Relaxed structures: Bi2OSCl2

In Bi2OSCl2, every S atom was replaced by Se or Te. Each began in the structure of Bi2OSCl2, and the atoms and the lattice relaxed within its symmetry.

Bi2OSCl2 (P-4m2), unstable to distortion according to a learned potential, relaxed in PBEsol:
{"group": "P-4m2", "cell": {"a": 4.183, "c": 7.324}, "sites": [["Bi", "2g", 0, 0.5, 0.8007], ["Cl", "2g", 0, 0.5, 0.356], ["O", "1a", 0, 0, 0], ["S", "1b", 0.5, 0.5, 0]]}

Bi2OTeCl2 (P-4m2), unstable to distortion according to a learned potential, relaxed in PBEsol:
{"group": "P-4m2", "cell": {"a": 4.383, "c": 7.666}, "sites": [["Bi", "2g", 0, 0.5, 0.775], ["Cl", "2g", 0, 0.5, 0.3562], ["O", "1a", 0, 0, 0], ["Te", "1b", 0.5, 0.5, 0]]}

Bi2OSeCl2 (P-4m2), held on the lattice of Bi2OSCl2, relaxed in PBEsol:
{"group": "P-4m2", "cell": {"a": 4.183, "c": 7.324}, "sites": [["Bi", "2g", 0, 0.5, 0.7873], ["Cl", "2g", 0, 0.5, 0.3589], ["O", "1a", 0, 0, 0], ["Se", "1b", 0.5, 0.5, 0]]}
